Crystal record: AgCuTl2Te4 (I-4)

This crystal was built from AgCuIn2Te4 (I-4) by replacing In by Tl.

How was it computed?
Our DFT code relaxed the cell in r2SCAN, with our DFT code's soft PAW datasets, plane waves to 500 eV, Gaussian smearing of 0.02 eV. A copy was also relaxed with PBEsol (our DFT code).

Computing times, on virtual CPUs of a shared Intel Xeon server
Method | k-points | One run
r2SCAN (our DFT code) | 5×5×5 | 2.7 min on 1 CPU
PBEsol (our DFT code) | 5×5×5 | 1.7 min on 1 CPU
MS2 (GPAW) | 5×5×5 | not given
mTASK (VASP) | 5×5×5 | not given
HISS+SOC (our DFT code) | 3×3×3 | 4.4 min on 6 CPUs
HSE06 (VASP) | 3×3×3 | not given
One run is the wall time to compute the 8-atom cell from scratch, at fixed geometry with those k-points, plus any analysis of its bands, orbitals and charges, which differs between methods.

For the thermal conductivity, force constants were fitted to randomly displaced supercells, with k-meshes of their own, for the phonons' Boltzmann equation with three-phonon, four-phonon and isotope scattering. The crystal is perfect, ordered and at its 0 K volume, and conduction and scattering by electrons are left out. With r2SCAN or PBEsol, half of about 90 measured crystals came within a fifth and nine in ten within a factor of 2, not counting the softest and most anharmonic, for which no value is given. Where a gap was too narrow for Born charges, long-range dipole forces are left out, which in tests changed a value by up to about 10%. A random alloy can conduct several times less than an ordered one, and tens of times less if its masses differ widely. A learned potential lacks long-range dipole forces, and is typically 10 to 25% from DFT.

Where are the atoms?
Tetragonal, I-4 (No. 82), with a = 6.409 Å, c = 12.989 Å
Cu 2d (1/2, 0, 1/4)
Ag 2a (0, 0, 0)
Tl 2b (0, 0, 1/2), 2c (0, 1/2, 1/4)
Te 8g (0.281, 0.235, 0.3691)

What is known of its stability?
At 0 K, r2SCAN finds no imaginary vibration at the zone centre.

What does the calculation predict?
Property | r2SCAN | PBEsol
Formation energy (eV/atom) | −0.170 | −0.067
Volume per atom (Å³) | 33.34 | 32.33
Mean lattice thermal conductivity at 300 K (W/(m K)) | 2.47 | 2.84

It has no band gap in r2SCAN. The hybrid HSE06 in our DFT code has no result, as its electronic state failed the program's own checks.